Relaxed structures: FeVN2Cl2

A uniaxial stress strained FeVN2Cl2 along [1-100]. Positive strain is tensile. Indices refer to the conventional cell of the ordered crystal (P-6m2). The atoms and the rest of the lattice relaxed, so that the only stress is the imposed one.

FeVN2Cl2 (P-6m2), -2% uniaxial strain along [1-100], spin-polarized, relaxed in rev-vdW-DF2 (VASP):
{"group": "Amm2", "cell": {"a": 10.562, "b": 3.199, "c": 5.384}, "sites": [["Cl", "4c", 0.1496, 0, 0.3379], ["Fe", "2a", 0, 0, 0.6742], ["N", "4c", 0.4276, 0, 0.6621], ["V", "2b", 0.5, 0, 0.3258]]}

FeVN2Cl2 (P-6m2), -1% uniaxial strain along [1-100], spin-polarized, relaxed in rev-vdW-DF2 (VASP):
{"group": "Amm2", "cell": {"a": 10.552, "b": 3.185, "c": 5.439}, "sites": [["Cl", "4c", 0.1495, 0, 0.3324], ["Fe", "2a", 0, 0, 0.6671], ["N", "4c", 0.4277, 0, 0.6677], ["V", "2b", 0.5, 0, 0.3329]]}

FeVN2Cl2 (P-6m2), +1% uniaxial strain along [1-100], spin-polarized, relaxed in rev-vdW-DF2 (VASP):
{"group": "Amm2", "cell": {"a": 10.518, "b": 3.159, "c": 5.549}, "sites": [["Cl", "4c", 0.1494, 0, 0.6657], ["Fe", "2a", 0, 0, 0.3337], ["N", "4c", 0.4279, 0, 0.3343], ["V", "2b", 0.5, 0, 0.6663]]}

FeVN2Cl2 (P-6m2), +2% uniaxial strain along [1-100], spin-polarized, relaxed in rev-vdW-DF2 (VASP):
{"group": "Amm2", "cell": {"a": 10.501, "b": 3.147, "c": 5.604}, "sites": [["Cl", "4c", 0.1494, 0, 0.662], ["Fe", "2a", 0, 0, 0.3313], ["N", "4c", 0.428, 0, 0.338], ["V", "2b", 0.5, 0, 0.6687]]}

FeVN2Cl2 (P-6m2), +2% uniaxial strain along [1-100], other dimensions held, spin-polarized, relaxed in rev-vdW-DF2 (VASP):
{"group": "Amm2", "cell": {"a": 10.537, "b": 3.172, "c": 5.604}, "sites": [["Cl", "4c", 0.1486, 0, 0.6651], ["Fe", "2a", 0, 0, 0.3336], ["N", "4c", 0.4285, 0, 0.3349], ["V", "2b", 0.5, 0, 0.6664]]}
